Relaxed structures: ScAlN2

The amount of Si in ScAlN2 was varied, by putting it in place of one Al atom (site 2 of 3) in cells of 36 and 24 atoms. In each cell the atoms and the lattice relaxed.

Si substituting for Al (site 2 of 3) in ScAlN2 (P3m1), 11.1% Si, relaxed in PBEsol (Quantum ESPRESSO):
{"group": "P31m", "cell": {"a": 5.698, "c": 15.589}, "sites": [["Al", "2b", "1/3", "2/3", 0.5093], ["Al", "3c", 0, 0.6638, 0.9942], ["Al", "3c", 0, 0.6731, 0.664], ["N", "1a", 0, 0, 0.0229], ["N", "1a", 0, 0, 0.3962], ["N", "1a", 0, 0, 0.6984], ["N", "2b", "1/3", "2/3", 0.026], ["N", "2b", "1/3", "2/3", 0.39], ["N", "2b", "1/3", "2/3", 0.6892], ["N", "3c", 0, 0.6619, 0.8728], ["N", "3c", 0, 0.6685, 0.2105], ["N", "3c", 0, 0.6911, 0.54], ["Sc", "1a", 0, 0, 0.1619], ["Sc", "1a", 0, 0, 0.8375], ["Sc", "2b", "1/3", "2/3", 0.1646], ["Sc", "2b", "1/3", "2/3", 0.8307], ["Sc", "3c", 0, 0.6674, 0.344], ["Si", "1a", 0, 0, 0.5063]]}

Si substituting for Al (site 2 of 3) in ScAlN2 (P3m1), 16.7% Si, spin-polarized, relaxed in PBEsol (Quantum ESPRESSO):
24
Lattice="1.6525 -2.8621 0 -3.3049 0 0 0 0 -31.0046" pbc="T T T"
Al 0 -1.908 -30.915
N 0 -1.908 -29.031
Sc 0 0 -28.398
N 0 0 -26.252
Al 0 -1.908 -25.756
N 0 -1.908 -23.853
Al 0 0 -23.39
N 0 0 -21.501
Sc 0 -1.908 -20.869
N 0 -1.908 -18.747
Sc 0 0 -18.066
N 0 0 -15.921
Al 0 -1.908 -15.434
N 0 -1.908 -13.551
Sc 0 0 -12.927
N 0 0 -10.735
Al 0 -1.908 -10.282
N 0 -1.908 -8.314
Si 0 0 -7.853
N 0 0 -6.126
Sc 0 -1.908 -5.347
N 0 -1.908 -3.28
Sc 0 0 -2.548
N 0 0 -0.401
